Relaxed structures: LiMg7

In strained LiMg7, one Mg atom in 21 (site 3 of 3) was replaced by Cu, Zn or Cd. All runs used one cell of 24 atoms, in which the atoms and the lattice normal to the strained plane relaxed.

LiMg7 (P-6m2), under +0.5% of biaxial strain in the (0001) plane, relaxed in r2SCAN:
{"group": "P-6m2", "cell": {"a": 6.373, "c": 5.069}, "sites": [["Li", "1a", 0, 0, 0], ["Mg", "1f", "2/3", "1/3", 0.5], ["Mg", "3j", 0.0007, 0.5004, 0], ["Mg", "3k", 0.1646, 0.3292, 0.5]]}

Cu substituting for Mg (site 3 of 3) in LiMg7 (P-6m2), under +0.5% of biaxial strain in the (0001) plane, 1 in 21, relaxed in PBEsol:
{"group": "R32", "cell": {"a": 11.038, "c": 14.827}, "sites": [["Cu", "3b", 0, 0, 0.5], ["Li", "9d", 0, 0.3304, 0], ["Mg", "6c", 0, 0, 0.1665], ["Mg", "9d", 0, 0.83, 0], ["Mg", "9e", 0, 0.4987, 0.5], ["Mg", "18f", 0.0024, 0.8397, 0.3381], ["Mg", "18f", 0.007, 0.4998, 0.1661]]}

Cu substituting for Mg (site 3 of 3) in LiMg7 (P-6m2), under +0.5% of biaxial strain in the (0001) plane, 1 in 21, relaxed in r2SCAN:
{"group": "R32", "cell": {"a": 11.038, "c": 14.901}, "sites": [["Cu", "3b", 0, 0, 0.5], ["Li", "9d", 0, 0.3304, 0], ["Mg", "6c", 0, 0, 0.1665], ["Mg", "9d", 0, 0.8302, 0], ["Mg", "9e", 0, 0.4991, 0.5], ["Mg", "18f", 0.0024, 0.8394, 0.3379], ["Mg", "18f", 0.0067, 0.5, 0.1661]]}

Zn substituting for Mg (site 3 of 3) in LiMg7 (P-6m2), under +0.5% of biaxial strain in the (0001) plane, 1 in 21, relaxed in PBEsol:
{"group": "R32", "cell": {"a": 11.038, "c": 14.973}, "sites": [["Li", "9d", 0, 0.3312, 0], ["Mg", "6c", 0, 0, 0.1668], ["Mg", "9d", 0, 0.8314, 0], ["Mg", "9e", 0, 0.4988, 0.5], ["Mg", "18f", 0.0017, 0.837, 0.3362], ["Mg", "18f", 0.0041, 0.499, 0.1665], ["Zn", "3b", 0, 0, 0.5]]}

Zn substituting for Mg (site 3 of 3) in LiMg7 (P-6m2), under +0.5% of biaxial strain in the (0001) plane, 1 in 21, relaxed in r2SCAN:
{"group": "R32", "cell": {"a": 11.038, "c": 15.037}, "sites": [["Li", "9d", 0, 0.331, 0], ["Mg", "6c", 0, 0, 0.1667], ["Mg", "9d", 0, 0.8312, 0], ["Mg", "9e", 0, 0.4989, 0.5], ["Mg", "18f", 0.0018, 0.8369, 0.3361], ["Mg", "18f", 0.004, 0.499, 0.1665], ["Zn", "3b", 0, 0, 0.5]]}

Cd substituting for Mg (site 3 of 3) in LiMg7 (P-6m2), under +0.5% of biaxial strain in the (0001) plane, 1 in 21, relaxed in PBEsol:
{"group": "R32", "cell": {"a": 11.038, "c": 15.074}, "sites": [["Cd", "3b", 0, 0, 0.5], ["Li", "9d", 0, 0.3314, 0], ["Mg", "6c", 0, 0, 0.1665], ["Mg", "9d", 0, 0.832, 0], ["Mg", "9e", 0, 0.4983, 0.5], ["Mg", "18f", 0.0014, 0.4977, 0.1668], ["Mg", "18f", 0.0016, 0.8349, 0.3343]]}

Cd substituting for Mg (site 3 of 3) in LiMg7 (P-6m2), under +0.5% of biaxial strain in the (0001) plane, 1 in 21, relaxed in r2SCAN:
{"group": "R32", "cell": {"a": 11.038, "c": 15.138}, "sites": [["Cd", "3b", 0, 0, 0.5], ["Li", "9d", 0, 0.3314, 0], ["Mg", "6c", 0, 0, 0.1665], ["Mg", "9d", 0, 0.832, 0], ["Mg", "9e", 0, 0.4984, 0.5], ["Mg", "18f", 0.001, 0.4977, 0.1667], ["Mg", "18f", 0.0016, 0.8346, 0.3341]]}
